Relaxed structures: ZrTi3Si4

In ZrTi3Si4, every Ti atom was replaced by Hf or Ta. Each began in the structure of ZrTi3Si4, and the atoms and the lattice relaxed within its symmetry.

ZrTi3Si4 (Pmm2), unstable to distortion according to a learned potential, relaxed in PBEsol (VASP):
{"group": "Pmm2", "cell": {"a": 3.66, "b": 7.497, "c": 4.429}, "sites": [["Si", "2g", 0, 0.2635, 0.5878], ["Si", "2h", 0.5, 0.2547, 0.0252], ["Ti", "1a", 0, 0, 0.0049], ["Ti", "1b", 0, 0.5, 0.0937], ["Ti", "1d", 0.5, 0.5, 0.5788], ["Zr", "1c", 0.5, 0, 0.5025]]}

ZrHf3Si4 (Pmm2), held on the lattice of ZrTi3Si4, relaxed in PBEsol (VASP):
{"group": "Pmm2", "cell": {"a": 3.66, "b": 7.493, "c": 4.431}, "sites": [["Hf", "1a", 0, 0, 0.0507], ["Hf", "1b", 0, 0.5, 0.0508], ["Hf", "1d", 0.5, 0.5, 0.5509], ["Si", "2g", 0, 0.2511, 0.5508], ["Si", "2h", 0.5, 0.251, 0.0507], ["Zr", "1c", 0.5, 0, 0.5507]]}
